Relaxed structures: BaNa2GeSSe3

The S and Se atoms of BaNa2GeSSe3 were arranged in different patterns on the sites that they share. All patterns used one cell of 16 atoms with 8 of these sites, and the atoms and the lattice relaxed.

BaNa2GeSSe3 (Cm), relaxed in HSE06 (VASP):
{"group": "Cm", "cell": {"a": 8.045, "b": 10.831, "c": 6.409, "beta": 128.36}, "sites": [["Ba", "2a", 0.3295, 0, 0.4942], ["Ge", "2a", 0.3287, 0.5, 0.4867], ["Na", "4b", 0.2628, 0.2561, 0.9997], ["S", "2a", 0.3152, 0.5, 0.131], ["Se", "2a", 0.1856, 0, 0.8723], ["Se", "4b", 0.1734, 0.3156, 0.4919]]}

BaNa2GeSSe3 (Cm), relaxed in r2SCAN (VASP):
{"group": "Cm", "cell": {"a": 8.021, "b": 10.83, "c": 6.368, "beta": 128.79}, "sites": [["Ba", "2a", "1/3", 0, 0.4958], ["Ge", "2a", 0.3311, 0.5, 0.4856], ["Na", "4b", 0.2514, 0.2554, 0.0001], ["S", "2a", 0.3139, 0.5, 0.124], ["Se", "2a", 0.1923, 0, 0.8765], ["Se", "4b", 0.1789, 0.3131, 0.4927]]}

BaNa2GeSSe3 (P1), relaxed in PBEsol (VASP):
16
Lattice="-4.0651 3.0736 -5.0875 -4.1669 2.9362 5.0894 4.5564 6.3163 0.0734" pbc="T T T"
Na -0.39 8.154 -4.991
Na -2.827 4.984 -4.926
Ba -1.241 2.772 -2.495
Ge -5.313 5.742 -2.4
Ge 1.068 5.91 -2.422
Ba -3.026 8.897 -2.419
S -3.088 5.65 -2.175
Se 0.218 8.112 -2.159
S -6.251 4.843 -0.582
Se 0.478 4.701 -0.47
Na -3.789 3.619 0.045
Na -1.559 6.664 0.094
Se -1.798 1.537 0.665
Se -4.079 8 0.678
Se -0.748 8.743 2.393
Se -2.098 4.878 2.451

BaNa2GeSSe3 (P1), relaxed in r2SCAN (VASP):
16
Lattice="-4.0964 3.0903 -5.117 -4.1873 2.9678 5.1191 4.6495 6.4555 0.0908" pbc="T T T"
Na -0.246 8.377 -4.999
Na -2.782 5.155 -4.947
Ba -1.245 2.806 -2.514
Ge -5.331 5.795 -2.411
Ge 1.109 6.018 -2.424
Ba -3.012 9.029 -2.432
S -3.114 5.708 -2.168
Se 0.269 8.213 -2.144
S -6.271 4.893 -0.603
Se 0.518 4.807 -0.487
Na -3.863 3.56 0.054
Na -1.608 6.687 0.099
Se -1.757 1.569 0.686
Se -4.063 8.153 0.71
Se -0.737 8.873 2.42
Se -2.097 4.903 2.457

BaNa2GeSSe3 (Cmm2), relaxed in PBEsol (VASP):
{"group": "Cmm2", "cell": {"a": 9.756, "b": 10.795, "c": 7.791}, "sites": [["Ba", "2a", 0, 0, 0.668], ["Ba", "2b", 0, 0.5, 0.1506], ["Ge", "2a", 0, 0, 0.158], ["Ge", "2b", 0, 0.5, 0.6588], ["Na", "4c", 0.25, 0.25, 0.0405], ["Na", "4c", 0.25, 0.25, 0.5398], ["S", "4d", 0.1872, 0, 0.9932], ["Se", "4d", 0.1958, 0.5, 0.4818], ["Se", "4e", 0, 0.1893, 0.317], ["Se", "4e", 0, 0.3105, 0.8185]]}

BaNa2GeSSe3 (Cmm2), relaxed in r2SCAN (VASP):
{"group": "Cmm2", "cell": {"a": 9.872, "b": 10.862, "c": 8.009}, "sites": [["Ba", "2a", 0, 0, 0.6779], ["Ba", "2b", 0, 0.5, 0.1627], ["Ge", "2a", 0, 0, 0.1642], ["Ge", "2b", 0, 0.5, 0.6704], ["Na", "4c", 0.25, 0.25, 0.0154], ["Na", "4c", 0.25, 0.25, 0.5078], ["S", "4d", 0.1848, 0, 0.0048], ["Se", "4d", 0.1927, 0.5, 0.4982], ["Se", "4e", 0, 0.187, 0.3193], ["Se", "4e", 0, 0.313, 0.8252]]}

BaNa2GeSSe3 (Cmc21), relaxed in PBEsol (VASP):
{"group": "Cmc2_1", "cell": {"a": 10.796, "b": 9.774, "c": 7.799}, "sites": [["Ba", "4a", 0, 0.2589, 0.839], ["Ge", "4a", 0, 0.2531, 0.3392], ["Na", "8b", 0.2466, 0.4895, 0.4665], ["S", "4a", 0, 0.4376, 0.5069], ["Se", "4a", 0, 0.0553, 0.5133], ["Se", "8b", 0.1892, 0.2582, 0.1801]]}

BaNa2GeSSe3 (Cmc21), relaxed in r2SCAN (VASP):
{"group": "Cmc2_1", "cell": {"a": 10.836, "b": 9.91, "c": 8.02}, "sites": [["Ba", "4a", 0, 0.2416, 0.6718], ["Ge", "4a", 0, 0.2452, 0.1691], ["Na", "8b", 0.2466, 0.0145, 0.0056], ["S", "4a", 0, 0.0651, 0.0043], ["Se", "4a", 0, 0.4416, 0.0034], ["Se", "8b", 0.1869, 0.2381, 0.3244]]}
